Relaxed structures: HfZr2CrN4

One point defect at a time was put into HfZr2CrN4: Hf vacancy; Zr-on-Hf antisite. The perfect cell has 32 atoms. Its lattice was held, and the atoms relaxed.

HfZr2CrN4 (I-4m2), spin-polarized, relaxed in r2SCAN:
{"group": "I-4m2", "cell": {"a": 4.513, "c": 8.953}, "sites": [["Cr", "2b", 0, 0, 0.5], ["Hf", "2d", 0, 0.5, 0.75], ["N", "4e", 0, 0, 0.2602], ["N", "4f", 0, 0.5, 0.5029], ["Zr", "2a", 0, 0, 0], ["Zr", "2c", 0, 0.5, 0.25]]}

HfZr2CrN4 (I-4m2), spin-polarized, relaxed in PBEsol:
{"group": "I-4m2", "cell": {"a": 4.478, "c": 8.852}, "sites": [["Cr", "2b", 0, 0, 0.5], ["Hf", "2d", 0, 0.5, 0.75], ["N", "4e", 0, 0, 0.2592], ["N", "4f", 0, 0.5, 0.5025], ["Zr", "2a", 0, 0, 0], ["Zr", "2c", 0, 0.5, 0.25]]}

A neutral Hf vacancy in HfZr2CrN4 (I-4m2), 32-atom cell, spin-polarized, relaxed in r2SCAN:
{"group": "I-42m", "cell": {"a": 6.383, "c": 17.905}, "sites": [["Cr", "8i", 0.2488, 0.2488, 0.3791], ["Hf", "2a", 0, 0, 0], ["Hf", "4d", 0, 0.5, 0.25], ["N", "4e", 0, 0, 0.1227], ["N", "4e", 0, 0, 0.3683], ["N", "8h", 0, 0.5, 0.1255], ["N", "8i", 0.2406, 0.2406, 0.9975], ["N", "8i", 0.2496, 0.2496, 0.7522], ["Zr", "4c", 0, 0.5, 0], ["Zr", "4e", 0, 0, 0.2453], ["Zr", "8i", 0.2361, 0.2361, 0.6202]]}

A neutral Hf vacancy in HfZr2CrN4 (I-4m2), 32-atom cell, spin-polarized, relaxed in PBEsol:
{"group": "I-42m", "cell": {"a": 6.332, "c": 17.704}, "sites": [["Cr", "8i", 0.2496, 0.2496, 0.381], ["Hf", "2a", 0, 0, 0], ["Hf", "4d", 0, 0.5, 0.25], ["N", "4e", 0, 0, 0.1228], ["N", "4e", 0, 0, 0.3698], ["N", "8h", 0, 0.5, 0.1258], ["N", "8i", 0.2434, 0.2434, 0.9973], ["N", "8i", 0.2497, 0.2497, 0.7514], ["Zr", "4c", 0, 0.5, 0], ["Zr", "4e", 0, 0, 0.2456], ["Zr", "8i", 0.237, 0.237, 0.6199]]}

A neutral Zr-on-Hf antisite in HfZr2CrN4 (I-4m2), 32-atom cell, spin-polarized, relaxed in r2SCAN:
{"group": "I-42m", "cell": {"a": 6.383, "c": 17.905}, "sites": [["Cr", "8i", 0.2499, 0.2499, 0.8751], ["Hf", "2a", 0, 0, 0], ["Hf", "4d", 0, 0.5, 0.25], ["N", "4e", 0, 0, 0.1236], ["N", "4e", 0, 0, 0.375], ["N", "8h", 0, 0.5, 0.1265], ["N", "8i", 0.2471, 0.2471, 0.9948], ["N", "8i", 0.2499, 0.2499, 0.2551], ["Zr", "2b", 0, 0, 0.5], ["Zr", "4c", 0, 0.5, 0], ["Zr", "4e", 0, 0, 0.2499], ["Zr", "8i", 0.2489, 0.2489, 0.6249]]}

A neutral Zr-on-Hf antisite in HfZr2CrN4 (I-4m2), 32-atom cell, spin-polarized, relaxed in PBEsol:
{"group": "I-42m", "cell": {"a": 6.332, "c": 17.704}, "sites": [["Cr", "8i", 0.2498, 0.2498, 0.3753], ["Hf", "2a", 0, 0, 0], ["Hf", "4d", 0, 0.5, 0.25], ["N", "4e", 0, 0, 0.1238], ["N", "4e", 0, 0, 0.375], ["N", "8h", 0, 0.5, 0.1262], ["N", "8i", 0.2477, 0.2477, 0.9955], ["N", "8i", 0.25, 0.25, 0.2546], ["Zr", "2b", 0, 0, 0.5], ["Zr", "4c", 0, 0.5, 0], ["Zr", "4e", 0, 0, 0.2498], ["Zr", "8i", 0.2494, 0.2494, 0.6249]]}
